Relaxed structures: TaWMo2Si8

Biaxial strain was applied to TaWMo2Si8 in the (100) plane. Positive strain is tensile. Indices refer to the conventional cell of the ordered crystal (Pmmm). On the tetragonal axes of the simpler crystal in which Ta and W aren't told apart, (100) is of the type {100}. The atoms and the rest of the lattice relaxed, so that the only stress is the imposed one.

TaWMo2Si8 (Pmmm), -0.75% biaxial strain in the (100) plane, relaxed in r2SCAN (VASP):
{"group": "Pmmm", "cell": {"a": 3.234, "b": 6.406, "c": 7.844}, "sites": [["Mo", "2m", 0, 0.2518, 0], ["Si", "2s", 0.5, 0, 0.1631], ["Si", "2t", 0.5, 0.5, 0.1645], ["Si", "4u", 0, 0.2537, 0.3319], ["Ta", "1d", 0.5, 0, 0.5], ["W", "1h", 0.5, 0.5, 0.5]]}

TaWMo2Si8 (Pmmm), -0.75% biaxial strain in the (100) plane, relaxed in PBEsol (VASP):
{"group": "Pmmm", "cell": {"a": 3.223, "b": 6.384, "c": 7.85}, "sites": [["Mo", "2m", 0, 0.2518, 0], ["Si", "2s", 0.5, 0, 0.1632], ["Si", "2t", 0.5, 0.5, 0.1645], ["Si", "4u", 0, 0.2534, 0.3316], ["Ta", "1d", 0.5, 0, 0.5], ["W", "1h", 0.5, 0.5, 0.5]]}

TaWMo2Si8 (Pmmm), +0.75% biaxial strain in the (100) plane, relaxed in r2SCAN (VASP):
{"group": "Pmmm", "cell": {"a": 3.198, "b": 6.503, "c": 7.962}, "sites": [["Mo", "2m", 0, 0.2519, 0], ["Si", "2s", 0.5, 0, 0.1625], ["Si", "2t", 0.5, 0.5, 0.164], ["Si", "4u", 0, 0.2544, 0.3321], ["Ta", "1d", 0.5, 0, 0.5], ["W", "1h", 0.5, 0.5, 0.5]]}

TaWMo2Si8 (Pmmm), +0.75% biaxial strain in the (100) plane, relaxed in PBEsol (VASP):
{"group": "Pmmm", "cell": {"a": 3.186, "b": 6.481, "c": 7.969}, "sites": [["Mo", "2m", 0, 0.2519, 0], ["Si", "2s", 0.5, 0, 0.1627], ["Si", "2t", 0.5, 0.5, 0.164], ["Si", "4u", 0, 0.2539, 0.3318], ["Ta", "1d", 0.5, 0, 0.5], ["W", "1h", 0.5, 0.5, 0.5]]}

TaWMo2Si8 (Pmmm), +1.5% biaxial strain in the (100) plane, relaxed in r2SCAN (VASP):
{"group": "Pmmm", "cell": {"a": 3.182, "b": 6.551, "c": 8.022}, "sites": [["Mo", "2m", 0, 0.2519, 0], ["Si", "2s", 0.5, 0, 0.1621], ["Si", "2t", 0.5, 0.5, 0.1636], ["Si", "4u", 0, 0.2547, 0.3324], ["Ta", "1d", 0.5, 0, 0.5], ["W", "1h", 0.5, 0.5, 0.5]]}

TaWMo2Si8 (Pmmm), +1.5% biaxial strain in the (100) plane, relaxed in PBEsol (VASP):
{"group": "Pmmm", "cell": {"a": 3.17, "b": 6.529, "c": 8.028}, "sites": [["Mo", "2m", 0, 0.2519, 0], ["Si", "2s", 0.5, 0, 0.1624], ["Si", "2t", 0.5, 0.5, 0.1637], ["Si", "4u", 0, 0.2542, 0.3321], ["Ta", "1d", 0.5, 0, 0.5], ["W", "1h", 0.5, 0.5, 0.5]]}

TaWMo2Si8 (Pmmm), +1.5% biaxial strain in the (100) plane, other dimensions held, relaxed in r2SCAN (VASP):
{"group": "Pmmm", "cell": {"a": 3.215, "b": 6.551, "c": 8.022}, "sites": [["Mo", "2m", 0, 0.252, 0], ["Si", "2s", 0.5, 0, 0.162], ["Si", "2t", 0.5, 0.5, 0.1635], ["Si", "4u", 0, 0.2547, 0.3325], ["Ta", "1d", 0.5, 0, 0.5], ["W", "1h", 0.5, 0.5, 0.5]]}

TaWMo2Si8 (Pmmm), +1.5% biaxial strain in the (100) plane, other dimensions held, relaxed in PBEsol (VASP):
{"group": "Pmmm", "cell": {"a": 3.204, "b": 6.529, "c": 8.028}, "sites": [["Mo", "2m", 0, 0.252, 0], ["Si", "2s", 0.5, 0, 0.1623], ["Si", "2t", 0.5, 0.5, 0.1637], ["Si", "4u", 0, 0.2542, 0.3322], ["Ta", "1d", 0.5, 0, 0.5], ["W", "1h", 0.5, 0.5, 0.5]]}
